Trigonal PbZn4S2Se3 from first principles

PbZn4S2Se3 was modelled from HgZn4S2Se3 (R3m; itself made from ZnSe by substitution) by replacing Hg by Pb.

The geometry is from HSE06 (our DFT code, 420 eV cutoff) under symmetry constraints. Values from r2SCAN (our DFT code) and the machine-learned potential MACE-MPA-0 follow a separate relaxation.

Computing times, on virtual CPUs of a shared AMD EPYC server
Method | k-points | One run
HSE06 (our DFT code) | 4×4×4 | 1.8 min on 2 CPUs
r2SCAN (our DFT code) | 8×8×8 | 3.5 min on 1 CPU
r2SCAN+rVV10 (our DFT code) | 8×8×8 | 2.2 min on 1 CPU
HISS (our DFT code) | 4×4×4 | 2.6 min on 2 CPUs
MACE-MPA-0 | n/a | under 1 s on 1 CPU
One run is the wall time to compute the 10-atom cell from scratch, at fixed geometry with those k-points, plus any analysis of its bands, orbitals and charges, which differs between methods. Semilocal runs correct the energies, forces and stresses of HSE06 (our DFT code) and HISS (our DFT code) for a coarse k-mesh, and a single run's time leaves them out.

A machine-learned potential finds that this structure, once disturbed, distorts and gains at least 40 meV per atom. Spin-orbit coupling is left out of the properties listed below, though the crystal holds Pb. The formation energy's elemental references include the S8 molecule. The HSE06 k-mesh is coarse, which can put its gap about 0.05 eV off.

Property | HSE06 | r2SCAN | MACE-MPA-0
Band gap (eV) | 1.34 | 0.75 | n/a
Formation energy (eV/atom) | −0.761 | −0.769 | −0.649
Volume per atom (Å³) | 24.49 | 24.08 | 25.00
Harmonic-mean electron mass (m_e) | n/a | 0.988 | n/a
Harmonic-mean hole mass (m_e) | n/a | 0.42 | n/a
Highest TO phonon at Γ (cm⁻¹) | 328 | 331 | 307

In HSE06 the gap is indirect. Local-orbital LDA in the program CP2K disagrees on the band gap, giving 0.33 eV.

At 0 K, HSE06 finds a vibration that is very soft or unstable.

The crystal is trigonal (R3m). Its primitive cell in POSCAR format:
PbZn4S2Se3
1.0
-4.0191 0 0
2.0096 -3.4807 0
2.0096 1.1602 17.509
S Zn Se Pb
2 4 3 1
Direct
0.4735 0.2367 0.7102
0.6916 0.8458 0.5374
0.016 0.008 0.024
0.3822 0.1911 0.5733
0.6006 0.8003 0.4009
0.808 0.404 0.2119
0.3176 0.6588 0.9763
0.9035 0.4517 0.3552
0.1113 0.0556 0.1669
0.1958 0.5979 0.7937

Pb has 3 S at 2.74 and 1 Se at 3.20 Å.